Relaxed structures: WS2

A uniaxial stress strained a sheet of WS2 along a shortest lattice vector. Positive strain is tensile. The atoms and the rest of the lattice relaxed, so that the only stress is the imposed one.

A sheet of WS2, +1.5% uniaxial strain along a shortest lattice vector, relaxed in PBE (VASP):
3
Lattice="3.2342 0 0 -1.6171 2.7509 0 0 0 16.1453" pbc="T T F"
S 1.617 0.919 6.508
W 0 1.83 8.073
S 1.617 0.919 9.638

A sheet of WS2, +3% uniaxial strain along a shortest lattice vector, relaxed in PBE (VASP):
3
Lattice="3.282 0 0 -1.641 2.7412 0 0 0 16.1453" pbc="T T F"
S 1.641 0.918 6.514
W 0 1.82 8.073
S 1.641 0.918 9.631

A sheet of WS2, +4.5% uniaxial strain along a shortest lattice vector, relaxed in PBE (VASP):
3
Lattice="3.3298 0 0 -1.6649 2.7309 0 0 0 16.1453" pbc="T T F"
S 1.665 0.916 6.521
W 0 1.809 8.073
S 1.665 0.916 9.625

A sheet of WS2, +4.5% uniaxial strain along a shortest lattice vector, other dimensions held, relaxed in PBE (VASP):
3
Lattice="3.3298 0 0 -1.6649 2.7595 0 0 0 16.1453" pbc="T T F"
S 1.665 0.925 6.526
W 0 1.83 8.073
S 1.665 0.925 9.62
